Relaxed structures: Cd3Zn5S6Te2

In Cd3Zn5S6Te2, one S atom in 18 (site 2 of 6) was replaced by P or I. All runs used one cell of 48 atoms, in which the atoms and the lattice relaxed.

Cd3Zn5S6Te2 (P3m1), relaxed in r2SCAN+D4:
{"group": "P3m1", "cell": {"a": 4.051, "c": 26.585}, "sites": [["Cd", "1a", 0, 0, 0.2564], ["Cd", "1a", 0, 0, 0.8606], ["Cd", "1b", "1/3", "2/3", 0.1263], ["S", "1a", 0, 0, 0.3517], ["S", "1a", 0, 0, 0.7136], ["S", "1b", "1/3", "2/3", 0.2213], ["S", "1b", "1/3", "2/3", 0.8257], ["S", "1c", "2/3", "1/3", 0.0919], ["S", "1c", "2/3", "1/3", 0.6014], ["Te", "1a", 0, 0, 0.9659], ["Te", "1b", "1/3", "2/3", 0.4752], ["Zn", "1a", 0, 0, 0.626], ["Zn", "1b", "1/3", "2/3", 0.3764], ["Zn", "1b", "1/3", "2/3", 0.7383], ["Zn", "1c", "2/3", "1/3", 0.0053], ["Zn", "1c", "2/3", "1/3", 0.5145]]}

P substituting for S (site 2 of 6) in Cd3Zn5S6Te2 (P3m1), 1 in 18, spin-polarized, relaxed in r2SCAN:
{"group": "P31m", "cell": {"a": 7.016, "c": 26.861}, "sites": [["Cd", "1a", 0, 0, 0.8706], ["Cd", "2b", "1/3", "2/3", 0.8721], ["Cd", "3c", 0, 0.326, 0.7446], ["Cd", "3c", 0, 0.3333, 0.1397], ["P", "1a", 0, 0, 0.7788], ["S", "1a", 0, 0, 0.175], ["S", "2b", "1/3", "2/3", 0.1749], ["S", "2b", "1/3", "2/3", 0.7781], ["S", "3c", 0, 0.3334, 0.2866], ["S", "3c", 0, 0.3355, 0.6478], ["S", "3c", 0, 0.666, 0.909], ["S", "3c", 0, 0.6669, 0.3984], ["Te", "1a", 0, 0, 0.5255], ["Te", "2b", "1/3", "2/3", 0.5247], ["Te", "3c", 0, 0.3324, 0.0351], ["Zn", "1a", 0, 0, 0.2617], ["Zn", "1a", 0, 0, 0.626], ["Zn", "2b", "1/3", "2/3", 0.2617], ["Zn", "2b", "1/3", "2/3", 0.6247], ["Zn", "3c", 0, 0.3334, 0.3736], ["Zn", "3c", 0, 0.6653, 0.9935], ["Zn", "3c", 0, 0.6675, 0.4846]]}

P substituting for S (site 2 of 6) in Cd3Zn5S6Te2 (P3m1), 1 in 18, spin-polarized, relaxed in PBEsol:
{"group": "P31m", "cell": {"a": 6.957, "c": 26.665}, "sites": [["Cd", "1a", 0, 0, 0.8704], ["Cd", "2b", "1/3", "2/3", 0.8719], ["Cd", "3c", 0, 0.3266, 0.7447], ["Cd", "3c", 0, 0.3332, 0.1396], ["P", "1a", 0, 0, 0.7787], ["S", "1a", 0, 0, 0.1747], ["S", "2b", "1/3", "2/3", 0.1746], ["S", "2b", "1/3", "2/3", 0.7781], ["S", "3c", 0, 0.3334, 0.2865], ["S", "3c", 0, 0.3355, 0.6482], ["S", "3c", 0, 0.6662, 0.9085], ["S", "3c", 0, 0.6669, 0.3984], ["Te", "1a", 0, 0, 0.5261], ["Te", "2b", "1/3", "2/3", 0.5253], ["Te", "3c", 0, 0.3323, 0.0352], ["Zn", "1a", 0, 0, 0.2617], ["Zn", "1a", 0, 0, 0.6266], ["Zn", "2b", "1/3", "2/3", 0.2616], ["Zn", "2b", "1/3", "2/3", 0.6252], ["Zn", "3c", 0, 0.3334, 0.3736], ["Zn", "3c", 0, 0.6652, 0.9932], ["Zn", "3c", 0, 0.6676, 0.4847]]}

P substituting for S (site 2 of 6) in Cd3Zn5S6Te2 (P3m1), 1 in 18, spin-polarized, relaxed in r2SCAN+D4:
{"group": "P31m", "cell": {"a": 6.985, "c": 26.771}, "sites": [["Cd", "1a", 0, 0, 0.8705], ["Cd", "2b", "1/3", "2/3", 0.8718], ["Cd", "3c", 0, 0.326, 0.7444], ["Cd", "3c", 0, 0.3332, 0.1397], ["P", "1a", 0, 0, 0.7788], ["S", "1a", 0, 0, 0.1752], ["S", "2b", "1/3", "2/3", 0.175], ["S", "2b", "1/3", "2/3", 0.778], ["S", "3c", 0, 0.3334, 0.2867], ["S", "3c", 0, 0.3355, 0.6477], ["S", "3c", 0, 0.666, 0.909], ["S", "3c", 0, 0.6669, 0.3983], ["Te", "1a", 0, 0, 0.5257], ["Te", "2b", "1/3", "2/3", 0.5248], ["Te", "3c", 0, 0.3325, 0.0352], ["Zn", "1a", 0, 0, 0.2619], ["Zn", "1a", 0, 0, 0.6261], ["Zn", "2b", "1/3", "2/3", 0.2618], ["Zn", "2b", "1/3", "2/3", 0.6248], ["Zn", "3c", 0, 0.3334, 0.3736], ["Zn", "3c", 0, 0.6653, 0.9934], ["Zn", "3c", 0, 0.6675, 0.4846]]}

I substituting for S (site 2 of 6) in Cd3Zn5S6Te2 (P3m1), 1 in 18, relaxed in r2SCAN:
{"group": "P31m", "cell": {"a": 7.09, "c": 27.017}, "sites": [["Cd", "1a", 0, 0, 0.8937], ["Cd", "2b", "1/3", "2/3", 0.8761], ["Cd", "3c", 0, 0.333, 0.1422], ["Cd", "3c", 0, 0.3828, 0.7357], ["I", "1a", 0, 0, 0.7819], ["S", "1a", 0, 0, 0.1758], ["S", "2b", "1/3", "2/3", 0.1755], ["S", "2b", "1/3", "2/3", 0.7805], ["S", "3c", 0, 0.3335, 0.2861], ["S", "3c", 0, 0.3354, 0.6436], ["S", "3c", 0, 0.6578, 0.9131], ["S", "3c", 0, 0.6671, 0.3968], ["Te", "1a", 0, 0, 0.522], ["Te", "2b", "1/3", "2/3", 0.5204], ["Te", "3c", 0, 0.3305, 0.0375], ["Zn", "1a", 0, 0, 0.2621], ["Zn", "1a", 0, 0, 0.6202], ["Zn", "2b", "1/3", "2/3", 0.262], ["Zn", "2b", "1/3", "2/3", 0.6178], ["Zn", "3c", 0, 0.3335, 0.3726], ["Zn", "3c", 0, 0.662, 0.9994], ["Zn", "3c", 0, 0.6681, 0.4826]]}

I substituting for S (site 2 of 6) in Cd3Zn5S6Te2 (P3m1), 1 in 18, relaxed in PBEsol:
{"group": "P31m", "cell": {"a": 7.032, "c": 26.793}, "sites": [["Cd", "1a", 0, 0, 0.893], ["Cd", "2b", "1/3", "2/3", 0.8759], ["Cd", "3c", 0, 0.333, 0.1419], ["Cd", "3c", 0, 0.3805, 0.736], ["I", "1a", 0, 0, 0.782], ["S", "1a", 0, 0, 0.1754], ["S", "2b", "1/3", "2/3", 0.1751], ["S", "2b", "1/3", "2/3", 0.7805], ["S", "3c", 0, 0.3335, 0.2859], ["S", "3c", 0, 0.3355, 0.644], ["S", "3c", 0, 0.6577, 0.9125], ["S", "3c", 0, 0.6671, 0.3968], ["Te", "1a", 0, 0, 0.5226], ["Te", "2b", "1/3", "2/3", 0.521], ["Te", "3c", 0, 0.3303, 0.0374], ["Zn", "1a", 0, 0, 0.2621], ["Zn", "1a", 0, 0, 0.6209], ["Zn", "2b", "1/3", "2/3", 0.2619], ["Zn", "2b", "1/3", "2/3", 0.6185], ["Zn", "3c", 0, 0.3335, 0.3728], ["Zn", "3c", 0, 0.662, 0.999], ["Zn", "3c", 0, 0.6682, 0.4827]]}

I substituting for S (site 2 of 6) in Cd3Zn5S6Te2 (P3m1), 1 in 18, relaxed in r2SCAN+D4:
{"group": "P31m", "cell": {"a": 7.058, "c": 26.925}, "sites": [["Cd", "1a", 0, 0, 0.8936], ["Cd", "2b", "1/3", "2/3", 0.876], ["Cd", "3c", 0, 0.333, 0.1422], ["Cd", "3c", 0, 0.3825, 0.7355], ["I", "1a", 0, 0, 0.7821], ["S", "1a", 0, 0, 0.1759], ["S", "2b", "1/3", "2/3", 0.1756], ["S", "2b", "1/3", "2/3", 0.7806], ["S", "3c", 0, 0.3335, 0.2861], ["S", "3c", 0, 0.3352, 0.6435], ["S", "3c", 0, 0.6575, 0.9131], ["S", "3c", 0, 0.6671, 0.3966], ["Te", "1a", 0, 0, 0.522], ["Te", "2b", "1/3", "2/3", 0.5205], ["Te", "3c", 0, 0.3304, 0.0377], ["Zn", "1a", 0, 0, 0.2623], ["Zn", "1a", 0, 0, 0.6201], ["Zn", "2b", "1/3", "2/3", 0.2621], ["Zn", "2b", "1/3", "2/3", 0.6178], ["Zn", "3c", 0, 0.3335, 0.3727], ["Zn", "3c", 0, 0.662, 0.9994], ["Zn", "3c", 0, 0.6682, 0.4825]]}
